Sc2InAl2N5 (I4mm)

The starting structure is that of ScN (Fm-3m), with 2/5 of the Sc replaced by Al and 1/5 of the Sc replaced by In in one ordered arrangement.

We optimised the atoms and lattice with plane-wave HSE06 in our DFT code, keeping the symmetry. For comparison we relaxed it with r2SCAN (our DFT code) and the machine-learned potential PET-OMAD-S.

Computing times, on virtual CPUs of a shared AMD EPYC server
Method | k-points | One run
HSE06 (our DFT code) | 8×8×8 | 55 s on 6 CPUs
r2SCAN (our DFT code) | 8×8×8 | 45 s on 1 CPU
LAK (VASP) | 8×8×8 | not given
MS1 (VASP) | 8×8×8 | not given
HSEsol (our DFT code) | 5×5×5 | 45 s on 2 CPUs
PET-OMAD-S | n/a | under 1 s on 1 CPU
One run is the wall time to compute the 10-atom cell from scratch, at fixed geometry with those k-points, plus any analysis of its bands, orbitals and charges, which differs between methods. Semilocal runs correct the energies, forces and stresses of HSEsol (our DFT code) for a coarse k-mesh, and a single run's time leaves them out.

Band gap (eV): HSE06 gives 1.77, r2SCAN gives 1.06
Formation energy (eV/atom): HSE06 gives −1.139, r2SCAN gives −1.255, PET-OMAD-S gives −1.193
Volume per atom (Å³): HSE06 gives 10.50, r2SCAN gives 10.58, PET-OMAD-S gives 10.48
Bulk modulus (GPa): PET-OMAD-S gives 203
Harmonic-mean electron mass (m_e): r2SCAN gives 0.333

In HSE06 the gap is indirect. Local-orbital LDA in the program CP2K disagrees on the band gap, giving 0.53 eV. LDA in the program Quantum ESPRESSO disagrees on the band gap, giving 0.58 eV.

At 0 K, PBEsol in our DFT code finds no imaginary vibration at the zone centre.

The crystal is tetragonal (I4mm). Its primitive cell in POSCAR format:
Sc2InAl2N5
1.0
0 -3.1083 0
-3.1083 0 0
1.5542 -1.5542 -10.8647
N Al Sc In
5 2 2 1
Direct
0.9034 0.0966 0.1933
0.3072 0.6928 0.3857
0.6916 0.3084 0.6169
0.0984 0.9016 0.8032
0.5014 0.4986 0.9973
0.4035 0.5965 0.193
0.5972 0.4028 0.8057
0.0005 0.9995 0.9989
0.1948 0.8052 0.6104
0.8022 0.1978 0.3957